Relaxed structures: KLaTi2O6

In KLaTi2O6, every Ti atom was replaced by Zr or Hf. Each began in the structure of KLaTi2O6, and the atoms and the lattice relaxed within its symmetry.

KLaZr2O6 (Amm2), held on the lattice of KLaTi2O6, relaxed in PBE (VASP):
{"group": "Amm2", "cell": {"a": 7.861, "b": 5.586, "c": 5.605}, "sites": [["K", "2b", 0.5, 0, 0.988], ["La", "2a", 0, 0, 0.0128], ["O", "2a", 0, 0, 0.4728], ["O", "2b", 0.5, 0, 0.445], ["O", "8f", 0.2168, 0.2409, 0.7587], ["Zr", "4c", 0.2555, 0, 0.5032]]}
